Crystal record: Cs3BO3 (P63/m)

This crystal was built from Tl3BO3 (P63/m) by replacing Tl by Cs.

How was it computed?
r2SCAN: meta-GGA DFT (our DFT code), gave the structure
HSE06: hybrid DFT (VASP), at the r2SCAN geometry
PBEsol: plane-wave DFT (our DFT code), relaxed for itself

Computing times, on virtual CPUs of a shared Intel Xeon server
Method | k-points | One run
r2SCAN (our DFT code) | 4×4×8 | 2.4 min on 2 CPUs
PBEsol (our DFT code) | 4×4×8 | 1.8 min on 1 CPU
r2SCAN+D3(BJ)-ATM (our DFT code) | 4×4×8 | 2.2 min on 1 CPU
TASK (VASP) | 4×4×8 | not given
HISS (our DFT code) | 2×2×4 | 4.1 min on 1 CPU
HSE06 (VASP) | 2×2×4 | not given
One run is the wall time to compute the 14-atom cell from scratch, at fixed geometry with those k-points, plus any analysis of its bands, orbitals and charges, which differs between methods.

Where are the atoms?
The crystal is hexagonal (P63/m). Its primitive cell in fractional coordinates:
a, b, c = 10.593, 10.593, 4.276 Å; α, β, γ = 90°, 90°, 120°
B 0.3333 0.6667 0.25
B 0.6667 0.3333 0.75
O 0.1957 0.5426 0.25
O 0.8043 0.4574 0.75
O 0.6532 0.1957 0.75
O 0.3468 0.8043 0.25
O 0.4574 0.6532 0.25
O 0.5426 0.3468 0.75
Cs 0.4249 0.1111 0.25
Cs 0.5751 0.8889 0.75
Cs 0.3138 0.4249 0.75
Cs 0.6862 0.5751 0.25
Cs 0.8889 0.3138 0.25
Cs 0.1111 0.6862 0.75

What does the calculation predict?
Property | Method and value
Band gap (eV) | r2SCAN gives 1.34, HSE06 gives 1.97, PBEsol gives 1.14
Formation energy (eV/atom) | r2SCAN gives −2.047, PBEsol gives −1.946
Volume per atom (Å³) | r2SCAN gives 29.68, PBEsol gives 28.82
Mean static permittivity | r2SCAN gives 5.4
Bulk modulus (GPa) | PBEsol gives 10
Harmonic-mean electron mass (m_e) | r2SCAN gives 0.871, PBEsol gives 0.753

In r2SCAN the gap is direct; the valence edge is mainly O p. TASK in the program VASP disagrees on the harmonic-mean electron mass, giving 1.376 m_e. The hybrid HISS in our DFT code disagrees on the band gap, giving 2.57 eV.

What is known of its stability?
At 0 K, r2SCAN finds no imaginary vibration at the zone centre.